Crystal record: Ag5CuSb2 (Pm)

This crystal was derived from Ag5CuSn2 (Pm; itself made from Ag3Sn by substitution) by replacing Sn by Sb.

Method
Structure relaxed by PBEsol in the program VASP. Also run on that structure: LAK (VASP). Relaxed separately: the machine-learned potential PET-MAD-S 1.6.

Computing times, on virtual CPUs of a shared server
Method | k-points | One run
PBEsol (VASP) | 7×7×6 | 3.4 min on 2 CPUs
LAK (VASP) | 7×7×6 | 7.3 min on 8 CPUs
PET-MAD-S 1.6 | n/a | under 1 s on 1 CPU
One run is the wall time to compute the 8-atom cell from scratch, at fixed geometry with those k-points, plus any analysis of its bands, orbitals and charges, which differs between methods.

The density of states is a broadened average over interpolated bands, and can be 20% or more from the value at the Fermi level itself.

Structure
{"space_group": "Pm (No. 6)", "abc_angstrom": [5.193, 4.706, 5.886], "angles": [90, 91.03, 90], "sites": [["Cu", "1b", 0.8468, 0.5, 0.7487], ["Ag", "1b", 0.3171, 0.5, 0.0012], ["Ag", "1a", 0.6806, 0, 0.4973], ["Ag", "1a", 0.1449, 0, 0.7521], ["Ag", "1a", 0.1609, 0, 0.2548], ["Ag", "1b", 0.8425, 0.5, 0.2454], ["Sb", "1a", 0.6689, 0, 0.9893], ["Sb", "1b", 0.3382, 0.5, 0.5112]]}

Properties
Method | Formation energy (eV/atom) | Volume per atom (Å³) | Bulk modulus (GPa) | Density of states at E_F (states/eV per atom)
PBEsol | 0.055 | 17.97 | n/a | 0.24
PET-MAD-S 1.6 | 0.096 | 18.72 | 86 | n/a
LAK | n/a | n/a | n/a | 0.16

It has no band gap in PBEsol.

Stability
At 0 K, PET-MAD-S 1.6 finds no imaginary vibration in a supercell of 64 atoms. In PBEsol it is unstable against its elements.